Relaxed structures: Fe5B2Si

In Fe5B2Si, one Si atom in 4 was replaced by Be, Mg or Ag. All runs used one cell of 32 atoms, in which the atoms and the lattice relaxed.

Be substituting for Si in Fe5B2Si (I4/mcm), 1 in 4, spin-polarized, relaxed in r2SCAN:
{"group": "C222", "cell": {"a": 7.822, "b": 10.181, "c": 7.815}, "sites": [["B", "4k", 0.25, 0.25, 0.6326], ["B", "4k", 0.25, 0.25, 0.8689], ["B", "8l", 0.1318, 0.2497, 0.2489], ["Be", "2b", 0, 0.5, 0], ["Fe", "4g", 0, 0.2515, 0], ["Fe", "4h", 0, 0.2512, 0.5], ["Fe", "8l", 0.0819, 0.3922, 0.7547], ["Fe", "8l", 0.0821, 0.1126, 0.7505], ["Fe", "8l", 0.2459, 0.3914, 0.0814], ["Fe", "8l", 0.25, 0.3882, 0.4181], ["Si", "2a", 0, 0, 0], ["Si", "2c", 0, 0.5, 0.5], ["Si", "2d", 0, 0, 0.5]]}

Be substituting for Si in Fe5B2Si (I4/mcm), 1 in 4, spin-polarized, relaxed in PBEsol (doubtful: it relaxed to a cell whose proportions differ from the given one's by over 8%):
{"group": "C222", "cell": {"a": 7.682, "b": 9.992, "c": 7.682}, "sites": [["B", "4k", 0.25, 0.25, 0.6277], ["B", "4k", 0.25, 0.25, 0.8725], ["B", "8l", 0.1275, 0.25, 0.2487], ["Be", "2b", 0, 0.5, 0], ["Fe", "4g", 0, 0.2518, 0], ["Fe", "4h", 0, 0.2514, 0.5], ["Fe", "8l", 0.0828, 0.39, 0.7546], ["Fe", "8l", 0.0847, 0.1132, 0.7503], ["Fe", "8l", 0.2459, 0.3897, 0.082], ["Fe", "8l", 0.2496, 0.113, 0.4144], ["Si", "2a", 0, 0, 0], ["Si", "2c", 0, 0.5, 0.5], ["Si", "2d", 0, 0, 0.5]]}

Mg substituting for Si in Fe5B2Si (I4/mcm), 1 in 4, spin-polarized, relaxed in r2SCAN:
{"group": "C222", "cell": {"a": 7.88, "b": 10.341, "c": 7.872}, "sites": [["B", "4k", 0.25, 0.25, 0.6307], ["B", "4k", 0.25, 0.25, 0.8686], ["B", "8l", 0.1312, 0.2517, 0.2505], ["Fe", "4g", 0, 0.2486, 0], ["Fe", "4h", 0, 0.2473, 0.5], ["Fe", "8l", 0.0832, 0.3841, 0.7419], ["Fe", "8l", 0.0836, 0.1109, 0.7497], ["Fe", "8l", 0.2422, 0.1149, 0.0842], ["Fe", "8l", 0.2499, 0.3881, 0.4178], ["Mg", "2b", 0, 0.5, 0], ["Si", "2a", 0, 0, 0], ["Si", "2c", 0, 0.5, 0.5], ["Si", "2d", 0, 0, 0.5]]}

Mg substituting for Si in Fe5B2Si (I4/mcm), 1 in 4, spin-polarized, relaxed in PBEsol (doubtful: it relaxed to a cell whose proportions differ from the given one's by over 8%):
{"group": "C222", "cell": {"a": 7.735, "b": 10.171, "c": 7.733}, "sites": [["B", "4k", 0.25, 0.25, 0.6258], ["B", "4k", 0.25, 0.25, 0.8723], ["B", "8l", 0.1268, 0.252, 0.2505], ["Fe", "4g", 0, 0.25, 0], ["Fe", "4h", 0, 0.2477, 0.5], ["Fe", "8l", 0.0846, 0.1123, 0.7501], ["Fe", "8l", 0.0857, 0.3818, 0.741], ["Fe", "8l", 0.2407, 0.1175, 0.0862], ["Fe", "8l", 0.2498, 0.1131, 0.4158], ["Mg", "2b", 0, 0.5, 0], ["Si", "2a", 0, 0, 0], ["Si", "2c", 0, 0.5, 0.5], ["Si", "2d", 0, 0, 0.5]]}

Ag substituting for Si in Fe5B2Si (I4/mcm), 1 in 4, spin-polarized, relaxed in r2SCAN:
{"group": "C222", "cell": {"a": 7.906, "b": 10.382, "c": 7.899}, "sites": [["Ag", "2b", 0, 0.5, 0], ["B", "4k", 0.25, 0.25, 0.6303], ["B", "4k", 0.25, 0.25, 0.8676], ["B", "8l", 0.1315, 0.2517, 0.2524], ["Fe", "4g", 0, 0.2499, 0], ["Fe", "4h", 0, 0.2465, 0.5], ["Fe", "8l", 0.0833, 0.1111, 0.7498], ["Fe", "8l", 0.0838, 0.3828, 0.7385], ["Fe", "8l", 0.2386, 0.1162, 0.0855], ["Fe", "8l", 0.2497, 0.3882, 0.4186], ["Si", "2a", 0, 0, 0], ["Si", "2c", 0, 0.5, 0.5], ["Si", "2d", 0, 0, 0.5]]}

Ag substituting for Si in Fe5B2Si (I4/mcm), 1 in 4, spin-polarized, relaxed in PBEsol (doubtful: it relaxed to a cell whose proportions differ from the given one's by over 8%):
{"group": "C222", "cell": {"a": 7.764, "b": 10.21, "c": 7.762}, "sites": [["Ag", "2b", 0, 0.5, 0], ["B", "4k", 0.25, 0.25, 0.6253], ["B", "4k", 0.25, 0.25, 0.872], ["B", "8l", 0.1268, 0.2524, 0.252], ["Fe", "4g", 0, 0.2524, 0], ["Fe", "4h", 0, 0.2479, 0.5], ["Fe", "8l", 0.0833, 0.1128, 0.7501], ["Fe", "8l", 0.0873, 0.3812, 0.737], ["Fe", "8l", 0.2362, 0.1182, 0.088], ["Fe", "8l", 0.2492, 0.1134, 0.417], ["Si", "2a", 0, 0, 0], ["Si", "2c", 0, 0.5, 0.5], ["Si", "2d", 0, 0, 0.5]]}
